Monoclinic Ti2Au3 from first principles

This crystal was built from Ti2Pd3 (C2/m) by replacing Pd by Au.

How was it computed?
Our DFT code relaxed the cell in r2SCAN, with our DFT code's soft PAW datasets, plane waves to 500 eV, Gaussian smearing of 0.1 eV. A copy was also relaxed with the hybrid HSE06 (our DFT code) and PBEsol (our DFT code).

Computing times, on virtual CPUs of a shared AMD EPYC server
Method | k-points | One run
r2SCAN (our DFT code) | 12×12×9 | 2.1 min on 2 CPUs
PBEsol (our DFT code) | 12×12×9 | 80 s on 2 CPUs
r2SCAN (our DFT code, second run) | 12×12×9 | 2 min on 2 CPUs
HSE06 (our DFT code) | 10×10×7 | 1.7 min on 12 CPUs
One run is the wall time to compute the 5-atom cell from scratch, at fixed geometry with those k-points, plus any analysis of its bands, orbitals and charges, which differs between methods.

r2SCAN tends to overstate a metal's moments. HSE06 tends to make a metal's bands too wide and its moments too large, so a GGA is often nearer to measurement. Bulk Ti2Au3 was computed with parallel spins. At its relaxed geometry under PBEsol, one antiparallel start ends within 15 meV per magnetic atom, so the true order is left open. That test may not hold for r2SCAN, which finds much larger moments.

What does the calculation predict?
Property | r2SCAN | HSE06 | PBEsol
Formation energy (eV/atom) | −0.398 | n/a | −0.381
Spin moment per atom (μB) | 0.44 | 0.63 | 0.27
Volume per atom (Å³) | 16.91 | n/a | 16.40
Bulk modulus (GPa) | n/a | n/a | 164

It has no band gap in r2SCAN, and the states at the Fermi level are mainly Ti d. It has none in HSE06 either. Local-orbital LDA in the program SIESTA disagrees on the spin moment per atom, giving 0.00 μB. The hybrid HISS in our DFT code has no result, as it relaxes the parent to another structure. The machine-learned potential MACE-MPA-0 has no result, as it relaxes the crystal to another structure.

What is known of its stability?
At 0 K, r2SCAN finds no imaginary vibration at the zone centre.

Where are the atoms?
The crystal is monoclinic (C2/m). Its primitive cell in fractional coordinates:
a, b, c = 4.981, 4.981, 6.482 Å; α, β, γ = 130.06°, 130.06°, 47.71°
Ti 0.4062 0.4062 0.2002
Ti 0.5938 0.5938 0.7998
Au 0 0 0
Au 0.1996 0.1996 0.61
Au 0.8004 0.8004 0.39